Computed properties of NbCrN (P31m)

NbCrN was modelled from TiMoN (P31m; itself made from Ta2N by substitution) by replacing Mo by Al, then replacing Ti by Nb, then replacing Al by Cr.

The geometry is from PBE (VASP, 520 eV cutoff) under symmetry constraints. Values from the machine-learned potential PET-OMat-S follow a separate relaxation.

Computing times, on virtual CPUs of a shared server
Method | k-points | One run
PBE (VASP) | 7×7×7 | 3 min on 1 CPU
PET-OMat-S | n/a | under 1 s on 1 CPU
One run is the wall time to compute the 9-atom cell from scratch, at fixed geometry with those k-points, plus any analysis of its bands, orbitals and charges, which differs between methods.

The density of states is a broadened average over interpolated bands, and can be 20% or more from the value at the Fermi level itself. The properties listed below are for a state with no moment on Cr.

The crystal is trigonal (P31m). Its primitive cell in POSCAR format:
NbCrN
1.0
5.081 0 0
-2.5405 4.4002 0
0 0 4.6822
N Nb Cr
3 3 3
Direct
0.6667 0.3333 0.4611
0.3333 0.6667 0.4611
0 0 0.0402
0.6674 0.6674 0.752
0 0.3326 0.752
0.3326 0 0.752
0.3193 0.3193 0.2606
0 0.6807 0.2606
0.6807 0 0.2606

Property | PBE | PET-OMat-S
Formation energy (eV/atom) | −0.593 | −0.596
Volume per atom (Å³) | 11.63 | 11.69
Bulk modulus (GPa) | n/a | 238
Density of states at E_F (states/eV per atom) | 0.78 | n/a

It has no band gap in PBE, and the states at the Fermi level are mainly Cr d and Nb d.

At 0 K, PET-OMat-S finds no imaginary vibration in a supercell of 72 atoms.